NbCr2RuC2 (P4mm)

NbCr2RuC2 was derived from NbCr2RuN2 (P4mm; itself made from NbCrN by substitution) by replacing N by C.

The geometry is from PBE (420 eV cutoff) under symmetry constraints. Values from the machine-learned potential PET-OMat-S follow a separate relaxation.

Computing times, on virtual CPUs of a shared Intel Xeon (Granite Rapids) server
Method | k-points | One run
PBE | 12×12×5 | 1.8 min on 2 CPUs
PET-OMat-S | n/a | under 1 s on 1 CPU
One run is the wall time to compute the 6-atom cell from scratch, at fixed geometry with those k-points, plus any analysis of its bands, orbitals and charges, which differs between methods.

A machine-learned potential finds that this structure, once disturbed, distorts and gains at least 10 meV per atom. The density of states is a broadened average over interpolated bands, and can be 20% or more from the value at the Fermi level itself. The formation energy's elemental references include diamond-cubic C. Bulk NbCr2RuC2 (NbCr2RuC2) was computed with parallel spins. At its relaxed geometry under PBE, the lower of two antiparallel starts ends within 15 meV per magnetic atom, so the true order is left open.

The crystal is tetragonal (P4mm). Its primitive cell in fractional coordinates:
a, b, c = 3.088, 3.088, 7.087 Å; α, β, γ = 90°, 90°, 90°
C 0 0 0.1551
C 0.5 0.5 0.8407
Cr 0 0 0.4287
Cr 0.5 0.5 0.5794
Nb 0.5 0.5 0.1442
Ru 0 0 0.8519

At 0 K, PET-OMat-S finds it unstable, with imaginary vibration in a supercell of 24 atoms (down to 166i cm⁻¹). In PBE it is unstable against its elements.

Property | PBE | PET-OMat-S
Formation energy (eV/atom) | 0.030 | 0.091
Spin moment per atom (μB) | 0.11 | n/a
Volume per atom (Å³) | 11.27 | 11.32
Bulk modulus (GPa) | n/a | 247
Density of states within 0.4 eV of E_F (states/eV per atom) | 0.72 | n/a

It has no band gap in PBE, and the states at the Fermi level are mainly Cr d and Ru d. r2SCAN in a DFT program has no result, as its electronic state failed the program's own checks.